Relaxed structures: Cs2MnNiI6

One point defect at a time was put into Cs2MnNiI6: I vacancy; Cs vacancy. The perfect cell has 30 atoms. Its lattice was held, and the atoms relaxed.

A neutral I vacancy in Cs2MnNiI6 (P-3m1), 30-atom cell, spin-polarized, relaxed in PBE (VASP):
29
Lattice="-4.1403 7.1711 6.8796 -4.1403 -7.1711 6.8796 8.2805 0 6.8796" pbc="T T T"
Mn -0.013 -0.348 3.765
I 0.021 -2.713 5.025
I -1.922 1.098 5.244
I 1.87 1.16 5.231
Ni -0.025 0.227 7.014
I -1.932 -1.149 8.482
I 1.935 -1.051 8.461
I 6.392 -0.753 8.536
Cs -4.155 2.334 8.541
I -2.287 6.459 8.543
Cs 0.214 -4.688 8.617
Cs 3.946 2.472 8.567
I -0.084 2.425 8.658
Mn -0.013 0.008 10.303
Cs 4.155 -2.358 11.876
I 2.217 -5.983 12.103
I 0.008 -2.305 12.079
I -6.362 1.136 12.104
I -1.922 1.058 12.146
I 1.985 1.069 12.086
I 4.123 4.746 12.06
Cs 0.018 4.754 12.082
Cs -4.173 -2.305 12.211
Ni 0.031 -0.057 13.75
I 1.977 -1.221 15.424
I 0.081 2.234 15.404
I -1.958 -1.121 15.45
Mn 0.021 -0.058 17.224
Ni -0.008 -0.155 20.389

A neutral Cs vacancy in Cs2MnNiI6 (P-3m1), 30-atom cell, spin-polarized, relaxed in PBE (VASP):
{"group": "R3", "cell": {"a": 14.342, "c": 20.639}, "sites": [["Cs", "3a", 0, 0, 0.2524], ["Cs", "3a", 0, 0, 0.916], ["Cs", "9b", 0.002, 0.3303, 0.4182], ["I", "9b", 0.0007, 0.8247, 0.0816], ["I", "9b", 0.0013, 0.5051, 0.587], ["I", "9b", 0.002, 0.8202, 0.7471], ["I", "9b", 0.0021, 0.5169, 0.9178], ["I", "9b", 0.1563, 0.668, 0.0789], ["I", "9b", 0.1576, 0.8178, 0.5856], ["Mn", "9b", 0.0001, 0.6682, 0.8334], ["Ni", "9b", 0.0007, 0.663, 0.6662]]}
